Relaxed structures: Ta4NbC5

Films of Ta4NbC5 with (100) faces were cut to different thicknesses. Each has the bulk's composition, and bare surfaces. Indices refer to the conventional cell of the ordered crystal (C2/m). On the cubic axes of the simpler crystal in which Nb and Ta aren't told apart, (100) is of the type {211}. The in-plane lattice was held at the bulk's, and all atoms relaxed.

Ta4NbC5 (C2/m), relaxed in PBE:
{"group": "C2/m", "cell": {"a": 10.508, "b": 3.164, "c": 7.758, "beta": 119.51}, "sites": [["C", "2a", 0, 0, 0], ["C", "4i", 0.1011, 0.5, 0.3982], ["C", "4i", 0.2015, 0, 0.8026], ["Nb", "2c", 0, 0, 0.5], ["Ta", "4i", 0.0986, 0.5, 0.8968], ["Ta", "4i", 0.2027, 0, 0.3021]]}

The (100) surface of Ta4NbC5 (C2/m), 4.6 Å film, relaxed in PBE:
10
Lattice="7.7583 0 0 0 3.164 0 0 0 16.7081" pbc="T T F"
C 0.019 1.582 6.638
Ta 3.862 1.582 6.797
Ta 1.146 0 7.259
C 5.074 0 7.482
C 2.588 1.582 8.354
Nb 6.467 1.582 8.354
C 0.103 0 9.226
Ta 4.03 0 9.449
Ta 1.314 1.582 9.911
C 5.157 1.582 10.07

The (100) surface of Ta4NbC5 (C2/m), 9.1 Å film, relaxed in PBE:
20
Lattice="7.7583 0 0 0 3.164 0 0 0 21.2803" pbc="T T F"
C 0.073 1.582 6.689
Ta 3.841 1.582 6.769
Ta 1.151 0 7.43
C 5.071 0 7.36
Nb 6.46 1.582 8.253
C 2.591 1.582 8.378
C 0.023 0 9.254
Ta 3.88 0 9.339
Ta 1.326 1.582 10.193
C 5.202 1.582 10.169
C 2.563 0 11.111
Ta 6.438 0 11.087
Ta 3.885 1.582 11.941
C 7.741 1.582 12.026
C 5.174 0 12.903
Nb 1.304 0 13.027
C 2.694 1.582 13.92
Ta 6.613 1.582 13.85
Ta 3.924 0 14.511
C 7.691 0 14.592

The (100) surface of Ta4NbC5 (C2/m), 13.7 Å film, relaxed in PBE:
30
Lattice="7.7583 0 0 0 3.164 0 0 0 25.8525" pbc="T T F"
C 0.058 1.582 6.688
Ta 3.822 1.582 6.772
Ta 1.126 0 7.449
C 5.062 0 7.36
Nb 6.42 1.582 8.236
C 2.583 1.582 8.369
C 0.009 0 9.254
Ta 3.873 0 9.366
Ta 1.336 1.582 10.191
C 5.188 1.582 10.189
Ta 6.453 0 11.047
C 2.577 0 11.12
Ta 3.862 1.582 12.019
C 7.734 1.582 11.988
Nb 1.297 0 12.926
C 5.176 0 12.926
Ta 6.491 1.582 13.834
C 2.618 1.582 13.865
C 0.018 0 14.733
Ta 3.899 0 14.805
Ta 1.259 1.582 15.661
C 5.164 1.582 15.664
Ta 6.48 0 16.487
C 2.585 0 16.599
C 0.012 1.582 17.483
Nb 3.933 1.582 17.617
Ta 1.468 0 18.403
C 5.291 0 18.492
Ta 6.53 1.582 19.08
C 2.537 1.582 19.164

The (100) surface of Ta4NbC5 (C2/m), 18.3 Å film, relaxed in PBE:
40
Lattice="7.7583 0 0 0 3.164 0 0 0 30.4247" pbc="T T F"
C 0.061 1.582 6.685
Ta 3.829 1.582 6.769
Ta 1.135 0 7.442
C 5.065 0 7.364
Nb 6.43 1.582 8.236
C 2.589 1.582 8.367
C 0.011 0 9.253
Ta 3.879 0 9.365
Ta 1.337 1.582 10.176
C 5.185 1.582 10.191
C 2.577 0 11.115
Ta 6.46 0 11.052
Ta 3.86 1.582 12.034
C 7.732 1.582 11.992
Nb 1.284 0 12.92
C 5.183 0 12.918
C 2.606 1.582 13.859
Ta 6.472 1.582 13.857
C 0.005 0 14.753
Ta 3.898 0 14.781
Ta 1.284 1.582 15.644
C 5.178 1.582 15.672
C 2.577 0 16.566
Ta 6.469 0 16.567
C 0 1.582 17.506
Nb 3.898 1.582 17.505
Ta 1.323 0 18.391
C 5.208 0 18.432
C 2.606 1.582 19.31
Ta 6.481 1.582 19.372
Ta 3.845 0 20.248
C 7.755 0 20.233
Ta 1.303 1.582 21.06
C 5.172 1.582 21.172
C 2.594 0 22.057
Nb 6.511 0 22.189
Ta 4.048 1.582 22.983
C 0.118 1.582 23.061
Ta 1.354 0 23.656
C 5.122 0 23.739
